Relaxed structures: GeSi7C8

A uniaxial stress strained GeSi7C8 along [0001]. Positive strain is tensile. The atoms and the rest of the lattice relaxed, so that the only stress is the imposed one.

GeSi7C8 (P3m1), -0.75% uniaxial strain along [0001], relaxed in PBE (VASP):
{"group": "P3m1", "cell": {"a": 3.115, "c": 20.25}, "sites": [["C", "1a", 0, 0, 0.2527], ["C", "1a", 0, 0, 0.5007], ["C", "1a", 0, 0, 0.7486], ["C", "1a", 0, 0, 0.9961], ["C", "1b", "1/3", "2/3", 0.1291], ["C", "1b", "1/3", "2/3", 0.6243], ["C", "1c", "2/3", "1/3", 0.3763], ["C", "1c", "2/3", "1/3", 0.8722], ["Ge", "1a", 0, 0, 0.0943], ["Si", "1a", 0, 0, 0.346], ["Si", "1a", 0, 0, 0.594], ["Si", "1a", 0, 0, 0.8419], ["Si", "1b", "1/3", "2/3", 0.2221], ["Si", "1b", "1/3", "2/3", 0.7179], ["Si", "1c", "2/3", "1/3", 0.4699], ["Si", "1c", "2/3", "1/3", 0.9659]]}

GeSi7C8 (P3m1), -1.5% uniaxial strain along [0001], relaxed in PBE (VASP):
{"group": "P3m1", "cell": {"a": 3.117, "c": 20.097}, "sites": [["C", "1a", 0, 0, 0.2526], ["C", "1a", 0, 0, 0.5006], ["C", "1a", 0, 0, 0.7485], ["C", "1a", 0, 0, 0.996], ["C", "1b", "1/3", "2/3", 0.129], ["C", "1b", "1/3", "2/3", 0.6242], ["C", "1c", "2/3", "1/3", 0.3762], ["C", "1c", "2/3", "1/3", 0.8721], ["Ge", "1a", 0, 0, 0.0944], ["Si", "1a", 0, 0, 0.3461], ["Si", "1a", 0, 0, 0.5941], ["Si", "1a", 0, 0, 0.842], ["Si", "1b", "1/3", "2/3", 0.2223], ["Si", "1b", "1/3", "2/3", 0.718], ["Si", "1c", "2/3", "1/3", 0.47], ["Si", "1c", "2/3", "1/3", 0.966]]}

GeSi7C8 (P3m1), -2.25% uniaxial strain along [0001], relaxed in PBE (VASP):
{"group": "P3m1", "cell": {"a": 3.12, "c": 19.944}, "sites": [["C", "1a", 0, 0, 0.2525], ["C", "1a", 0, 0, 0.5004], ["C", "1a", 0, 0, 0.7484], ["C", "1a", 0, 0, 0.9959], ["C", "1b", "1/3", "2/3", 0.1288], ["C", "1b", "1/3", "2/3", 0.624], ["C", "1c", "2/3", "1/3", 0.3761], ["C", "1c", "2/3", "1/3", 0.872], ["Ge", "1a", 0, 0, 0.0946], ["Si", "1a", 0, 0, 0.3463], ["Si", "1a", 0, 0, 0.5942], ["Si", "1a", 0, 0, 0.8422], ["Si", "1b", "1/3", "2/3", 0.2224], ["Si", "1b", "1/3", "2/3", 0.7181], ["Si", "1c", "2/3", "1/3", 0.4702], ["Si", "1c", "2/3", "1/3", 0.9661]]}

GeSi7C8 (P3m1), -2.25% uniaxial strain along [0001], other dimensions held, relaxed in PBE (VASP):
{"group": "P3m1", "cell": {"a": 3.113, "c": 19.944}, "sites": [["C", "1a", 0, 0, 0.2525], ["C", "1a", 0, 0, 0.5005], ["C", "1a", 0, 0, 0.7484], ["C", "1a", 0, 0, 0.9959], ["C", "1b", "1/3", "2/3", 0.1289], ["C", "1b", "1/3", "2/3", 0.624], ["C", "1c", "2/3", "1/3", 0.3761], ["C", "1c", "2/3", "1/3", 0.872], ["Ge", "1a", 0, 0, 0.0945], ["Si", "1a", 0, 0, 0.3463], ["Si", "1a", 0, 0, 0.5942], ["Si", "1a", 0, 0, 0.8421], ["Si", "1b", "1/3", "2/3", 0.2224], ["Si", "1b", "1/3", "2/3", 0.7181], ["Si", "1c", "2/3", "1/3", 0.4701], ["Si", "1c", "2/3", "1/3", 0.966]]}
